Crystal record: Na5HCl4 (I4/mmm)

The starting structure is a calculated one, made by putting other elements into a structure from the Materials Project or the Crystallography Open Database and relaxing it with the learned potential PET-OMat.

We optimised the atoms and lattice with plane-wave HSE06 in our DFT code, keeping the symmetry. For comparison we relaxed it with r2SCAN (our DFT code) and the machine-learned potential SevenNet-l3i5.

Computing times, on virtual CPUs of a shared AMD EPYC server
Method | k-points | One run
HSE06 (our DFT code) | 6×6×6 | 49 s on 6 CPUs
HSE06 (VASP) | 4×4×4 | not given
r2SCAN (our DFT code) | 6×6×6 | 39 s on 1 CPU
TPSS (VASP) | 6×6×6 | not given
TASK (VASP) | 6×6×6 | not given
HISS (our DFT code) | 4×4×4 | 49 s on 2 CPUs
SevenNet-l3i5 | n/a | under 1 s on 1 CPU
One run is the wall time to compute the 10-atom cell from scratch, at fixed geometry with those k-points, plus any analysis of its bands, orbitals and charges, which differs between methods. Semilocal runs correct the energies, forces and stresses of HSE06 (VASP) and HISS (our DFT code) for a coarse k-mesh, and a single run's time leaves them out.

data_Na5HCl4
_symmetry_space_group_name_H-M 'I4/mmm'
_symmetry_Int_Tables_number 139
_cell_length_a 3.945
_cell_length_b 3.945
_cell_length_c 27.529
_cell_angle_alpha 90
_cell_angle_beta 90
_cell_angle_gamma 90
loop_
_atom_site_label
_atom_site_fract_x
_atom_site_fract_y
_atom_site_fract_z
H1 0 0 0.5
Na1 0 0 0
Na2 0 0 0.1994
Na3 0 0 0.4087
Cl1 0 0 0.0966
Cl2 0 0 0.3023

At 0 K, PBEsol in our DFT code finds it unstable, with imaginary vibration at the zone centre (down to 65i cm⁻¹), though local-orbital WC in the program SIESTA finds no imaginary vibration at the zone centre.

Property | Method and value
Band gap (eV) | HSE06 gives 4.69, r2SCAN gives 4.32
Formation energy (eV/atom) | HSE06 gives −1.572, r2SCAN gives −1.707, SevenNet-l3i5 gives −1.483
Volume per atom (Å³) | HSE06 gives 21.42, r2SCAN gives 20.98, SevenNet-l3i5 gives 22.11
Bulk modulus (GPa) | SevenNet-l3i5 gives 23
Harmonic-mean electron mass (m_e) | r2SCAN gives 0.424
Harmonic-mean hole mass (m_e) | r2SCAN gives 2.97

In HSE06 the gap is indirect; the valence edge is mainly H s; the conduction edge is mainly Na s and Cl s. TASK in the program VASP disagrees on the band gap, giving 6.88 eV.